Crystal record: Co2RuPd2Si5 (P4mm)

Co2RuPd2Si5 was derived from Co2PtPd2Si5 (P4mm; itself made from CoSi by substitution) by replacing Pt by Ru.

Method
Structure relaxed by PBEsol in the program VASP. Relaxed separately: the machine-learned potential PET-OMat-S.

Computing times, on virtual CPUs of a shared server
Method | k-points | One run
PBEsol (VASP) | 11×11×2 | 3.2 min on 1 CPU
TPSS (VASP) | 11×11×2 | 15 min on 1 CPU
PET-OMat-S | n/a | under 1 s on 1 CPU
One run is the wall time to compute the 10-atom cell from scratch, at fixed geometry with those k-points, plus any analysis of its bands, orbitals and charges, which differs between methods.

A machine-learned potential finds that this structure, once disturbed, distorts and gains at least 105 meV per atom. The density of states is a broadened average over interpolated bands, and can be 20% or more from the value at the Fermi level itself. The properties listed below are for a state with no moment on Co.

Structure
The crystal is tetragonal (P4mm). Its primitive cell in fractional coordinates:
a, b, c = 2.851, 2.851, 14.955 Å; α, β, γ = 90°, 90°, 90°
Si 0.5 0.5 0.09
Si 0.5 0.5 0.315
Si 0.5 0.5 0.49
Si 0.5 0.5 0.7145
Si 0.5 0.5 0.8906
Co 0 0 0.4021
Co 0 0 0.8024
Pd 0 0 0.2037
Pd 0 0 0.6006
Ru 0 0 0.991

Properties
Method | Formation energy (eV/atom) | Volume per atom (Å³) | Density of states at E_F (states/eV per atom)
PBEsol | −0.463 | 12.15 | 0.53
PET-OMat-S | −0.346 | 12.53 | n/a

It has no band gap in PBEsol.

Stability
At 0 K, PET-OMat-S finds almost no stiffness against one strain.